Relaxed structures: Li3Sb

One point defect at a time was put into Li3Sb: Li vacancy (next to 8 Li); Sb vacancy; H interstitial. The perfect cell has 32 atoms. Its lattice was held, and the atoms relaxed.

A neutral Li vacancy (next to 8 Li) in Li3Sb (Fm-3m), 32-atom cell, spin-polarized, relaxed in PBEsol (VASP):
{"group": "Fm-3m", "cell": {"a": 12.985}, "sites": [["Li", "4a", 0, 0, 0], ["Li", "24d", 0, 0.25, 0.25], ["Li", "32f", 0.1185, 0.1185, 0.3815], ["Li", "32f", 0.1248, 0.1248, 0.1248], ["Sb", "8c", 0.25, 0.25, 0.25], ["Sb", "24e", 0, 0, 0.2456]]}

A neutral Li vacancy (next to 8 Li) in Li3Sb (Fm-3m), 32-atom cell, spin-polarized, relaxed in LDA (SIESTA) (doubtful):
{"group": "Fm-3m", "cell": {"a": 12.828}, "sites": [["Li", "4a", 0, 0, 0], ["Li", "24d", 0, 0.25, 0.25], ["Li", "32f", 0.1188, 0.1188, 0.3811], ["Li", "32f", 0.1246, 0.1246, 0.1246], ["Sb", "8c", 0.25, 0.25, 0.25], ["Sb", "24e", 0, 0, 0.2457]]}

A neutral Sb vacancy in Li3Sb (Fm-3m), 32-atom cell, spin-polarized, relaxed in PBEsol (VASP):
{"group": "Fm-3m", "cell": {"a": 12.985}, "sites": [["Li", "8c", 0.25, 0.25, 0.25], ["Li", "24e", 0, 0, 0.2633], ["Li", "32f", 0.1217, 0.1217, 0.1217], ["Li", "32f", 0.1273, 0.1273, 0.3727], ["Sb", "4b", 0, 0, 0.5], ["Sb", "24d", 0, 0.25, 0.25]]}

A neutral Sb vacancy in Li3Sb (Fm-3m), 32-atom cell, spin-polarized, relaxed in LDA (SIESTA):
{"group": "Fm-3m", "cell": {"a": 12.828}, "sites": [["Li", "8c", 0.25, 0.25, 0.25], ["Li", "24e", 0, 0, 0.2616], ["Li", "32f", 0.1215, 0.1215, 0.1215], ["Li", "32f", 0.1271, 0.1271, 0.3729], ["Sb", "4b", 0, 0, 0.5], ["Sb", "24d", 0, 0.25, 0.25]]}

A neutral H interstitial in Li3Sb (Fm-3m), 32-atom cell, spin-polarized, relaxed in PBEsol (VASP):
33
Lattice="0 6.4923 6.4923 6.4923 0 6.4923 6.4923 6.4923 0" pbc="T T T"
Li 4.903 4.893 1.56
Li 1.757 1.68 1.783
H 3.213 1.868 3.246
Sb 6.458 3.254 3.246
Li 3.247 3.658 3.246
Li 6.479 6.473 3.246
Li 4.689 1.669 4.717
Li 8.249 8.172 4.709
Li 8.028 4.807 4.928
Li 1.542 4.882 4.919
Li 4.903 4.893 4.932
Li 4.83 8.107 4.861
Sb 6.474 0.071 6.492
Li 6.467 3.063 6.494
Sb 9.714 3.253 6.494
Li 3.206 6.469 6.505
Li 9.698 6.469 6.48
Sb 6.474 6.564 6.493
Li 6.467 9.555 6.491
Sb 9.714 9.746 6.49
Li 4.908 4.814 8.049
Li 8.034 4.882 8.065
Li 8.103 8.115 8.134
Li 11.322 8.107 8.124
Li 8.028 11.3 8.057
Li 4.689 8.162 8.268
Li 6.455 6.469 9.738
Sb 9.714 6.49 9.738
Li 9.729 9.669 9.738
Sb 12.954 9.744 9.738
Sb 9.715 12.657 9.738
Li 8.103 8.115 11.343
Li 11.4 11.307 11.428

A neutral H interstitial in Li3Sb (Fm-3m), 32-atom cell, spin-polarized, relaxed in LDA (SIESTA):
33
Lattice="0 6.4141 6.4141 6.4141 0 6.4141 6.4141 6.4141 0" pbc="T T T"
Li 4.839 4.831 1.549
Li 1.719 1.653 1.745
H 3.17 1.849 3.207
Sb 6.385 3.211 3.207
Li 3.192 3.6 3.207
Li 6.402 6.393 3.207
Li 4.649 1.648 4.675
Li 8.133 8.067 4.669
Li 4.776 8.01 4.802
Li 1.528 4.828 4.86
Li 4.839 4.831 4.865
Li 7.94 4.75 4.862
Sb 6.393 0.06 6.416
Li 6.392 3.06 6.415
Sb 9.597 3.212 6.416
Li 3.177 6.393 6.428
Li 9.591 6.393 6.4
Sb 6.393 6.474 6.413
Li 6.392 9.474 6.413
Sb 9.597 9.626 6.413
Li 4.841 4.753 7.961
Li 7.942 4.828 7.968
Li 8.004 8.011 8.03
Li 11.19 8.01 8.026
Li 7.94 11.164 7.966
Li 4.649 8.062 8.154
Li 6.374 6.392 9.621
Sb 9.598 6.412 9.621
Li 9.603 9.55 9.621
Sb 12.802 9.627 9.621
Sb 9.599 12.505 9.621
Li 8.003 8.011 11.212
Li 11.255 11.167 11.282
